Relaxed structures: InN

In InN, one In atom in 27 was replaced by Pt or Au. All runs used one cell of 54 atoms, in which the atoms and the lattice relaxed.

InN (F-43m), relaxed in HSE03:
{"group": "F-43m", "cell": {"a": 4.987}, "sites": [["In", "4a", 0, 0, 0], ["N", "4c", 0.25, 0.25, 0.25]]}

Pt substituting for In in InN (F-43m), 1 in 27, spin-polarized, relaxed in r2SCAN (doubtful: the run may have ended in a false, metastable or unconverged electronic or spin state):
{"group": "F-43m", "cell": {"a": 14.988}, "sites": [["In", "16e", 0.1666, 0.1666, 0.6666], ["In", "16e", 0.1667, 0.1667, 0.3333], ["In", "24f", 0, 0, 0.3334], ["In", "48h", 0.0006, 0.1664, 0.1664], ["N", "4c", 0.25, 0.25, 0.25], ["N", "16e", 0.0806, 0.0806, 0.9194], ["N", "16e", 0.0833, 0.0833, 0.5833], ["N", "24g", 0.0832, 0.25, 0.75], ["N", "48h", 0.0833, 0.0833, 0.2499], ["Pt", "4a", 0, 0, 0]]}

Pt substituting for In in InN (F-43m), 1 in 27, spin-polarized, relaxed in PBEsol (doubtful: the run may have ended in a false, metastable or unconverged electronic or spin state):
{"group": "F-43m", "cell": {"a": 14.949}, "sites": [["In", "16e", 0.1665, 0.1665, 0.6665], ["In", "16e", 0.1667, 0.1667, 0.3333], ["In", "24f", 0, 0, 0.3335], ["In", "48h", 0.0005, 0.1664, 0.1664], ["N", "4c", 0.25, 0.25, 0.25], ["N", "16e", 0.0797, 0.0797, 0.9203], ["N", "16e", 0.0833, 0.0833, 0.5833], ["N", "24g", 0.0832, 0.25, 0.75], ["N", "48h", 0.0833, 0.2499, 0.0833], ["Pt", "4a", 0, 0, 0]]}

Pt substituting for In in InN (F-43m), 1 in 27, spin-polarized, relaxed in r2SCAN+rVV10 (doubtful: the run may have ended in a false, metastable or unconverged electronic or spin state):
{"group": "F-43m", "cell": {"a": 14.945}, "sites": [["In", "16e", 0.1666, 0.1666, 0.6666], ["In", "16e", 0.1667, 0.1667, 0.3333], ["In", "24f", 0, 0, 0.3334], ["In", "48h", 0.0006, 0.1664, 0.1664], ["N", "4c", 0.25, 0.25, 0.25], ["N", "16e", 0.0806, 0.0806, 0.9194], ["N", "16e", 0.0833, 0.0833, 0.5833], ["N", "24g", 0.0832, 0.25, 0.75], ["N", "48h", 0.0833, 0.0833, 0.2499], ["Pt", "4a", 0, 0, 0]]}

Au substituting for In in InN (F-43m), 1 in 27, spin-polarized, relaxed in r2SCAN:
{"group": "F-43m", "cell": {"a": 15.004}, "sites": [["Au", "4a", 0, 0, 0], ["In", "16e", 0.1666, 0.1666, 0.6666], ["In", "16e", 0.1667, 0.1667, 0.3333], ["In", "24f", 0, 0, 0.3334], ["In", "48h", 0.0009, 0.1667, 0.1667], ["N", "4c", 0.25, 0.25, 0.25], ["N", "16e", 0.0833, 0.0833, 0.5833], ["N", "16e", 0.0852, 0.0852, 0.9148], ["N", "24g", 0.0833, 0.25, 0.75], ["N", "48h", 0.0834, 0.0834, 0.2501]]}

Au substituting for In in InN (F-43m), 1 in 27, spin-polarized, relaxed in PBEsol:
{"group": "F-43m", "cell": {"a": 14.962}, "sites": [["Au", "4a", 0, 0, 0], ["In", "16e", 0.1666, 0.1666, 0.6666], ["In", "16e", 0.1667, 0.1667, 0.3333], ["In", "24f", 0, 0, 0.3334], ["In", "48h", 0.0007, 0.1666, 0.1666], ["N", "4c", 0.25, 0.25, 0.25], ["N", "16e", 0.0833, 0.0833, 0.5833], ["N", "16e", 0.0844, 0.0844, 0.9156], ["N", "24g", 0.0833, 0.25, 0.75], ["N", "48h", 0.0833, 0.0833, 0.2501]]}

Au substituting for In in InN (F-43m), 1 in 27, spin-polarized, relaxed in r2SCAN+rVV10:
{"group": "F-43m", "cell": {"a": 14.96}, "sites": [["Au", "4a", 0, 0, 0], ["In", "16e", 0.1666, 0.1666, 0.6666], ["In", "16e", 0.1667, 0.1667, 0.3333], ["In", "24f", 0, 0, 0.3334], ["In", "48h", 0.0009, 0.1667, 0.1667], ["N", "4c", 0.25, 0.25, 0.25], ["N", "16e", 0.0834, 0.0834, 0.5834], ["N", "16e", 0.0851, 0.0851, 0.9149], ["N", "24g", 0.0832, 0.25, 0.75], ["N", "48h", 0.0834, 0.0834, 0.2501]]}

Au substituting for In in InN (F-43m), 1 in 27, spin-polarized, relaxed in HSE06:
{"group": "F-43m", "cell": {"a": 14.963}, "sites": [["Au", "4a", 0, 0, 0], ["In", "16e", 0.1667, 0.1667, 0.6667], ["In", "16e", 0.1667, 0.1667, 0.3333], ["In", "24f", 0, 0, 0.3334], ["In", "48h", 0.0009, 0.1669, 0.1669], ["N", "4c", 0.25, 0.25, 0.25], ["N", "16e", 0.0833, 0.0833, 0.5833], ["N", "16e", 0.0856, 0.0856, 0.9144], ["N", "24g", 0.0833, 0.25, 0.75], ["N", "48h", 0.0834, 0.0834, 0.2502]]}

Au substituting for In in InN (F-43m), 1 in 27, spin-polarized, relaxed in HSE03:
{"group": "F-43m", "cell": {"a": 14.976}, "sites": [["Au", "4a", 0, 0, 0], ["In", "16e", 0.1667, 0.1667, 0.6667], ["In", "16e", 0.1667, 0.1667, 0.3333], ["In", "24f", 0, 0, 0.3334], ["In", "48h", 0.0009, 0.1668, 0.1668], ["N", "4c", 0.25, 0.25, 0.25], ["N", "16e", 0.0833, 0.0833, 0.5833], ["N", "16e", 0.0856, 0.0856, 0.9144], ["N", "24g", 0.0833, 0.25, 0.75], ["N", "48h", 0.0834, 0.0834, 0.2502]]}
